Relaxed structures: CaCu3Si2

The crystal structure of CaCu3Si2 was changed from P6/mmm to P63/mmc or C2/m. The composition was held, and the atoms and the lattice relaxed within each structure's symmetry.

CaCu3Si2 (P6/mmm), relaxed in PBEsol (GPAW):
{"group": "P6/mmm", "cell": {"a": 5.251, "c": 3.752}, "sites": [["Ca", "1a", 0, 0, 0], ["Cu", "3g", 0, 0.5, 0.5], ["Si", "2c", "1/3", "2/3", 0]]}

CaCu3Si2 (P63/mmc), relaxed in PBEsol (GPAW):
{"group": "P6_3/mmc", "cell": {"a": 4.008, "c": 13.375}, "sites": [["Ca", "2b", 0, 0, 0.25], ["Cu", "2a", 0, 0, 0], ["Cu", "4f", "1/3", "2/3", 0.0813], ["Si", "4f", "1/3", "2/3", 0.6047]]}

CaCu3Si2 (C2/m), relaxed in PBEsol (GPAW):
{"group": "C2/m", "cell": {"a": 14.868, "b": 3.885, "c": 7.098, "beta": 114.55}, "sites": [["Ca", "4i", 0.1532, 0, 0.0709], ["Cu", "4i", 0.0334, 0, 0.3655], ["Cu", "4i", 0.0918, 0.5, 0.6652], ["Cu", "4i", 0.1835, 0.5, 0.4426], ["Si", "4i", 0.0194, 0.5, 0.1772], ["Si", "4i", 0.1865, 0, 0.6659]]}
